Relaxed structures: TaTe2

A uniaxial stress strained TaTe2 along [11-20]. Positive strain is tensile. The atoms and the rest of the lattice relaxed, so that the only stress is the imposed one.

TaTe2 (R-3m), relaxed in LDA (SIESTA):
{"group": "R-3m", "cell": {"a": 3.617, "c": 20.389}, "sites": [["Ta", "3a", 0, 0, 0], ["Te", "6c", 0, 0, 0.2439]]}

TaTe2 (R-3m), -3% uniaxial strain along [11-20], relaxed in PBE+D3(BJ) (VASP):
{"group": "C2/m", "cell": {"a": 6.299, "b": 3.507, "c": 7.2, "beta": 106.84}, "sites": [["Ta", "2a", 0, 0, 0], ["Te", "4i", 0.2393, 0, 0.7285]]}

TaTe2 (R-3m), -3% uniaxial strain along [11-20], relaxed in LDA (SIESTA):
{"group": "C2/m", "cell": {"a": 6.304, "b": 3.509, "c": 7.148, "beta": 106.91}, "sites": [["Ta", "2a", 0, 0, 0], ["Te", "4i", 0.24, 0, 0.7302]]}

TaTe2 (R-3m), -1.5% uniaxial strain along [11-20], relaxed in PBE+D3(BJ) (VASP):
{"group": "C2/m", "cell": {"a": 6.282, "b": 3.561, "c": 7.182, "beta": 106.88}, "sites": [["Ta", "2a", 0, 0, 0], ["Te", "4i", 0.2414, 0, 0.7293]]}

TaTe2 (R-3m), -1.5% uniaxial strain along [11-20], relaxed in LDA (SIESTA):
{"group": "C2/m", "cell": {"a": 6.285, "b": 3.563, "c": 7.127, "beta": 106.98}, "sites": [["Ta", "2a", 0, 0, 0], ["Te", "4i", 0.242, 0, 0.7309]]}

TaTe2 (R-3m), +1.5% uniaxial strain along [11-20], relaxed in PBE+D3(BJ) (VASP):
{"group": "C2/m", "cell": {"a": 6.246, "b": 3.67, "c": 7.147, "beta": 107.0}, "sites": [["Ta", "2a", 0, 0, 0], ["Te", "4i", 0.2453, 0, 0.7309]]}

TaTe2 (R-3m), +1.5% uniaxial strain along [11-20], relaxed in LDA (SIESTA):
{"group": "C2/m", "cell": {"a": 6.247, "b": 3.671, "c": 7.095, "beta": 107.18}, "sites": [["Ta", "2a", 0, 0, 0], ["Te", "4i", 0.2457, 0, 0.7325]]}

TaTe2 (R-3m), +3% uniaxial strain along [11-20], relaxed in PBE+D3(BJ) (VASP):
{"group": "C2/m", "cell": {"a": 6.232, "b": 3.724, "c": 7.131, "beta": 107.04}, "sites": [["Ta", "2a", 0, 0, 0], ["Te", "4i", 0.2474, 0, 0.7317]]}

TaTe2 (R-3m), +3% uniaxial strain along [11-20], relaxed in r2SCAN+rVV10 (VASP):
{"group": "C2/m", "cell": {"a": 6.367, "b": 3.805, "c": 7.335, "beta": 106.88}, "sites": [["Ta", "2a", 0, 0, 0], ["Te", "4i", 0.248, 0.5, 0.2545]]}

TaTe2 (R-3m), +3% uniaxial strain along [11-20], relaxed in LDA (SIESTA):
{"group": "C2/m", "cell": {"a": 6.23, "b": 3.726, "c": 7.077, "beta": 107.27}, "sites": [["Ta", "2a", 0, 0, 0], ["Te", "4i", 0.2476, 0, 0.7332]]}

TaTe2 (R-3m), +3% uniaxial strain along [11-20], other dimensions held, relaxed in PBE+D3(BJ) (VASP):
{"group": "C2/m", "cell": {"a": 6.262, "b": 3.724, "c": 7.164, "beta": 106.94}, "sites": [["Ta", "2a", 0, 0, 0], ["Te", "4i", 0.2479, 0, 0.7334]]}

TaTe2 (R-3m), +3% uniaxial strain along [11-20], other dimensions held, relaxed in LDA (SIESTA):
{"group": "C2/m", "cell": {"a": 6.265, "b": 3.726, "c": 7.11, "beta": 107.08}, "sites": [["Ta", "2a", 0, 0, 0], ["Te", "4i", 0.2485, 0, 0.735]]}
